Relaxed structures: Ag7Al

Shear strain was applied to Ag7Al between [010] and [100]. The strain is the decrease of the right angle between them, in hundredths of a radian. Indices refer to the conventional cell of the ordered crystal (Fmmm). On the cubic axes of the simpler crystal in which Al and Ag aren't told apart, [010] is of the type <100> and [100] is of the type <110>. Only the atoms relaxed in the strained cells.

Ag7Al (Fmmm), relaxed in PBEsol:
{"group": "Fmmm", "cell": {"a": 5.728, "b": 8.069, "c": 11.393}, "sites": [["Ag", "4a", 0, 0, 0], ["Ag", "8i", 0, 0, 0.2546], ["Ag", "16j", 0.25, 0.25, 0.1233], ["Al", "4b", 0, 0, 0.5]]}

Ag7Al (Fmmm), relaxed in r2SCAN+SOC:
{"group": "Fmmm", "cell": {"a": 5.787, "b": 8.148, "c": 11.513}, "sites": [["Ag", "4a", 0, 0, 0], ["Ag", "8i", 0, 0, 0.2559], ["Ag", "16j", 0.25, 0.25, 0.123], ["Al", "4b", 0, 0, 0.5]]}

Ag7Al (Fmmm), relaxed in HSE06:
{"group": "Fmmm", "cell": {"a": 5.817, "b": 8.171, "c": 11.677}, "sites": [["Ag", "4a", 0, 0, 0], ["Ag", "8i", 0, 0, 0.2558], ["Ag", "16j", 0.25, 0.25, 0.123], ["Al", "4b", 0, 0, 0.5]]}

Ag7Al (Fmmm), +1.5% shear strain between [010] and [100], relaxed in r2SCAN:
{"group": "C2/m", "cell": {"a": 5.789, "b": 11.515, "c": 4.965, "beta": 124.8}, "sites": [["Ag", "2a", 0, 0, 0], ["Ag", "4g", 0, 0.2559, 0], ["Ag", "4h", 0, 0.1234, 0.5], ["Ag", "4h", 0, 0.3773, 0.5], ["Al", "2b", 0, 0.5, 0]]}

Ag7Al (Fmmm), +1.5% shear strain between [010] and [100], relaxed in PBEsol:
{"group": "C2/m", "cell": {"a": 5.728, "b": 11.393, "c": 4.912, "beta": 124.8}, "sites": [["Ag", "2a", 0, 0, 0], ["Ag", "4g", 0, 0.2546, 0], ["Ag", "4h", 0, 0.1237, 0.5], ["Ag", "4h", 0, 0.3771, 0.5], ["Al", "2b", 0, 0.5, 0]]}

Ag7Al (Fmmm), +1.5% shear strain between [010] and [100], relaxed in r2SCAN+SOC:
{"group": "C2/m", "cell": {"a": 5.787, "b": 11.512, "c": 4.962, "beta": 124.81}, "sites": [["Ag", "2a", 0, 0, 0], ["Ag", "4g", 0, 0.2559, 0], ["Ag", "4h", 0, 0.1234, 0.5], ["Ag", "4h", 0, 0.3773, 0.5], ["Al", "2b", 0, 0.5, 0]]}

Ag7Al (Fmmm), +1.5% shear strain between [010] and [100], relaxed in HSE06:
{"group": "C2/m", "cell": {"a": 5.817, "b": 11.677, "c": 4.979, "beta": 124.88}, "sites": [["Ag", "2a", 0, 0, 0], ["Ag", "4g", 0, 0.2559, 0], ["Ag", "4h", 0, 0.1234, 0.5], ["Ag", "4h", 0, 0.3775, 0.5], ["Al", "2b", 0, 0.5, 0]]}

Ag7Al (Fmmm), +3% shear strain between [010] and [100], relaxed in r2SCAN:
{"group": "C2/m", "cell": {"a": 5.789, "b": 11.515, "c": 4.929, "beta": 124.22}, "sites": [["Ag", "2a", 0, 0, 0], ["Ag", "4g", 0, 0.2559, 0], ["Ag", "4h", 0, 0.1238, 0.5], ["Ag", "4h", 0, 0.3777, 0.5], ["Al", "2b", 0, 0.5, 0]]}

Ag7Al (Fmmm), +3% shear strain between [010] and [100], relaxed in PBEsol:
{"group": "C2/m", "cell": {"a": 5.728, "b": 11.393, "c": 4.877, "beta": 124.22}, "sites": [["Ag", "2a", 0, 0, 0], ["Ag", "4g", 0, 0.2547, 0], ["Ag", "4h", 0, 0.124, 0.5], ["Ag", "4h", 0, 0.3774, 0.5], ["Al", "2b", 0, 0.5, 0]]}

Ag7Al (Fmmm), +3% shear strain between [010] and [100], relaxed in r2SCAN+SOC:
{"group": "C2/m", "cell": {"a": 5.787, "b": 11.512, "c": 4.926, "beta": 124.23}, "sites": [["Ag", "2a", 0, 0, 0], ["Ag", "4g", 0, 0.2559, 0], ["Ag", "4h", 0, 0.1238, 0.5], ["Ag", "4h", 0, 0.3777, 0.5], ["Al", "2b", 0, 0.5, 0]]}

Ag7Al (Fmmm), +3% shear strain between [010] and [100], relaxed in HSE06:
{"group": "C2/m", "cell": {"a": 5.818, "b": 11.677, "c": 4.944, "beta": 124.31}, "sites": [["Ag", "2a", 0, 0, 0], ["Ag", "4g", 0, 0.2558, 0], ["Ag", "4h", 0, 0.1239, 0.5], ["Ag", "4h", 0, 0.3781, 0.5], ["Al", "2b", 0, 0.5, 0]]}

Ag7Al (Fmmm), +4.5% shear strain between [010] and [100], relaxed in r2SCAN:
{"group": "C2/m", "cell": {"a": 5.79, "b": 11.515, "c": 4.894, "beta": 123.65}, "sites": [["Ag", "2a", 0, 0, 0], ["Ag", "4g", 0, 0.2559, 0], ["Ag", "4h", 0, 0.1242, 0.5], ["Ag", "4h", 0, 0.3781, 0.5], ["Al", "2b", 0, 0.5, 0]]}

Ag7Al (Fmmm), +4.5% shear strain between [010] and [100], relaxed in PBEsol:
{"group": "C2/m", "cell": {"a": 5.729, "b": 11.393, "c": 4.842, "beta": 123.65}, "sites": [["Ag", "2a", 0, 0, 0], ["Ag", "4g", 0, 0.2547, 0], ["Ag", "4h", 0, 0.1244, 0.5], ["Ag", "4h", 0, 0.3778, 0.5], ["Al", "2b", 0, 0.5, 0]]}

Ag7Al (Fmmm), +4.5% shear strain between [010] and [100], relaxed in r2SCAN+SOC:
{"group": "C2/m", "cell": {"a": 5.788, "b": 11.512, "c": 4.891, "beta": 123.66}, "sites": [["Ag", "2a", 0, 0, 0], ["Ag", "4g", 0, 0.2559, 0], ["Ag", "4h", 0, 0.1242, 0.5], ["Ag", "4h", 0, 0.3781, 0.5], ["Al", "2b", 0, 0.5, 0]]}

Ag7Al (Fmmm), +4.5% shear strain between [010] and [100], relaxed in HSE06:
{"group": "C2/m", "cell": {"a": 5.819, "b": 11.677, "c": 4.908, "beta": 123.73}, "sites": [["Ag", "2a", 0, 0, 0], ["Ag", "4g", 0, 0.2558, 0], ["Ag", "4h", 0, 0.1244, 0.5], ["Ag", "4h", 0, 0.3785, 0.5], ["Al", "2b", 0, 0.5, 0]]}
